Sc4CSeS2 (P-1)

This crystal was built from Sc4CSe3 (Cmmm) by replacing 66.7% of the Se by S in an ordered pattern, then rearranging the Se and S atoms into a pattern of space group P-1.

Method
We optimised the atoms and lattice with plane-wave r2SCAN in our DFT code, keeping the symmetry. We then ran the hybrid HSE06 (our DFT code) on the result. For comparison we relaxed it with PBEsol (our DFT code).

Computing times, on virtual CPUs of a shared AMD EPYC server
Method | k-points | One run
r2SCAN (our DFT code) | 6×6×6 | 3.1 min on 2 CPUs
r2SCAN (VASP) | 6×6×6 | not given
PBEsol (our DFT code) | 6×6×6 | 2 min on 2 CPUs
r2SCAN (our DFT code, second run) | 6×6×6 | 2 min on 2 CPUs
HSE06 (our DFT code) | 6×6×6 | 3.9 min on 12 CPUs
One run is the wall time to compute the 16-atom cell from scratch, at fixed geometry with those k-points, plus any analysis of its bands, orbitals and charges, which differs between methods.

The formation energy's elemental references include diamond-cubic C and the S8 molecule. HSE06 tends to make a metal's bands too wide and its moments too large, so a GGA is often nearer to measurement. The density of states is a broadened average over interpolated bands, and can be 20% or more from the value at the Fermi level itself. The k-mesh alone can make changes of about 3% in the density of states, so its trend here is hardly resolved.

Structure
The crystal is triclinic, P-1 (No. 2), with a = 7.178 Å, b = 7.266 Å, c = 7.325 Å, α = 60.9°, β = 60.7°, γ = 60.4°. Its sites are C 1g (0, 1/2, 1/2), 1h (1/2, 1/2, 1/2); Sc 2i (0.256, 0.286, 0.707), 2i (0.253, 0.712, 0.288), 2i (0.229, 0.270, 0.281), 2i (0.718, 0.272, 0.282); Se 1a (0, 0, 0), 1c (0, 1/2, 0); S 1d (1/2, 0, 0), 1e (1/2, 1/2, 0), 1f (1/2, 0, 1/2), 1b (0, 0, 1/2).

Properties
Property | r2SCAN | HSE06 | PBEsol
Formation energy (eV/atom) | −1.822 | n/a | −1.662
Volume per atom (Å³) | 17.13 | n/a | 16.55
Bulk modulus (GPa) | n/a | n/a | 113
Density of states within 0.4 eV of E_F (states/eV per atom) | 0.32 | 0.26 | 0.32

It has no band gap in r2SCAN, and the states at the Fermi level are mainly Sc d. It has none in HSE06 either.

Stability
At 0 K, the machine-learned potential PET-OMAD-S finds no imaginary vibration at the zone centre. In r2SCAN another ordering, of space group Cmmm, lies 30 meV/atom lower.